Relaxed structures: InGa3O6

One point defect at a time was put into InGa3O6: Ga vacancy (site 2 of 3); In-on-Ga antisite (site 2 of 3). The perfect cell has 40 atoms. Its lattice was held, and the atoms relaxed.

A neutral Ga vacancy (site 2 of 3) in InGa3O6 (R3), 40-atom cell, spin-polarized, relaxed in PBEsol (VASP):
{"group": "R3", "cell": {"a": 10.271, "c": 13.699}, "sites": [["Ga", "3a", 0, 0, 0.3569], ["Ga", "3a", 0, 0, 0.6537], ["Ga", "9b", 0.1669, 0.3409, 0.6861], ["Ga", "9b", 0.1676, 0.3355, 0.1903], ["Ga", "9b", 0.1685, 0.8283, 0.9793], ["In", "3a", 0, 0, 0.1394], ["In", "9b", 0.1728, 0.8225, 0.4713], ["O", "9b", 0.0067, 0.1573, 0.2551], ["O", "9b", 0.007, 0.1762, 0.5846], ["O", "9b", 0.0087, 0.6747, 0.5834], ["O", "9b", 0.0116, 0.3622, 0.7531], ["O", "9b", 0.0164, 0.821, 0.0807], ["O", "9b", 0.0248, 0.8621, 0.7397], ["O", "9b", 0.1504, 0.4719, 0.5913], ["O", "9b", 0.176, 0.6901, 0.0826]]}

A neutral In-on-Ga antisite (site 2 of 3) in InGa3O6 (R3), 40-atom cell, relaxed in PBEsol (VASP):
{"group": "R3", "cell": {"a": 10.271, "c": 13.699}, "sites": [["Ga", "3a", 0, 0, 0.3516], ["Ga", "3a", 0, 0, 0.6433], ["Ga", "9b", 0.0007, 0.4999, 0.8583], ["Ga", "9b", 0.1654, 0.3333, 0.686], ["Ga", "9b", 0.1685, 0.3372, 0.9805], ["In", "3a", 0, 0, 0.1374], ["In", "3a", 0, 0, 0.8611], ["In", "9b", 0.0046, 0.503, 0.1364], ["O", "9b", 0.0008, 0.6575, 0.2517], ["O", "9b", 0.0051, 0.157, 0.2545], ["O", "9b", 0.0075, 0.1765, 0.5862], ["O", "9b", 0.0126, 0.8572, 0.7444], ["O", "9b", 0.0141, 0.3178, 0.0851], ["O", "9b", 0.0145, 0.8187, 0.0807], ["O", "9b", 0.1559, 0.4755, 0.5897], ["O", "9b", 0.1805, 0.1485, 0.4155]]}
